Tetragonal SrPdPb3 from first principles

This crystal was built from SrPdSn3 (I4mm) by replacing Sn by Pb.

Structure relaxed by r2SCAN in our DFT code. Relaxed separately: the hybrid HSE06 (our DFT code), PBEsol (our DFT code) and r2SCAN+rVV10+SOC (our DFT code).

Computing times, on virtual CPUs of a shared AMD EPYC server
Method | k-points | One run
r2SCAN (our DFT code) | 8×8×8 | 75 s on 1 CPU
PBEsol (our DFT code) | 8×8×8 | 44 s on 1 CPU
r2SCAN+rVV10+SOC (our DFT code) | 8×8×8 | 2.6 min on 4 CPUs
OFR2 (VASP) | 8×8×8 | not given
HSE12 (our DFT code) | 7×7×7 | 60 s on 6 CPUs
HSE06 (our DFT code) | 7×7×7 | 46 s on 6 CPUs
PBEsol+DMFT (w2dynamics) | 8×8×8 | not given
One run is the wall time to compute the 5-atom cell from scratch, at fixed geometry with those k-points, plus any analysis of its bands, orbitals and charges, which differs between methods. DMFT's k-points and times are for primitive cells, which can have fewer atoms, and one run covers its bands and all the iterations of its loop.

HSE06 tends to make a metal's bands too wide and its moments too large, so a GGA is often nearer to measurement. The density of states is a broadened average over interpolated bands, and can be 20% or more from the value at the Fermi level itself.

data_SrPdPb3
_symmetry_space_group_name_H-M 'I4mm'
_symmetry_Int_Tables_number 107
_cell_length_a 5.009
_cell_length_b 5.009
_cell_length_c 11.657
_cell_angle_alpha 90
_cell_angle_beta 90
_cell_angle_gamma 90
loop_
_atom_site_label
_atom_site_fract_x
_atom_site_fract_y
_atom_site_fract_z
Sr1 0 0 0.9942
Pd1 0 0 0.6441
Pb1 0 0 0.4151
Pb2 0 0.5 0.2438

Property | r2SCAN | HSE06 | PBEsol | r2SCAN+rVV10+SOC
Formation energy (eV/atom) | −0.472 | −0.478 | −0.393 | −0.463
Volume per atom (Å³) | 29.24 | 29.19 | 28.51 | 28.59
Bulk modulus (GPa) | 52 | 51 | 54 | n/a
Density of states at E_F (states/eV per atom) | 0.35 | 0.30 | 0.37 | 0.33
Shear modulus (GPa) | 5 | n/a | 5 | n/a
Highest phonon at Γ (cm⁻¹) | n/a | 155 | 164 | n/a

It has no band gap in r2SCAN. It has none in HSE12 or HSE06 either. With 11×11×11 k-points in place of 8×8×8, r2SCAN gives a density of states at E_F of 0.38 states/eV per atom. Dynamical mean-field theory (PBEsol+DMFT in w2dynamics; U = 5.1 eV and J = 0.7 eV on Pd d) describes the paramagnet at 600 K. Such results depend on U and J. The paramagnet is a Fermi liquid. It has a mass enhancement of 1.0 and no large unscreened d moment.

At 0 K, PBEsol finds no imaginary vibration at the zone centre.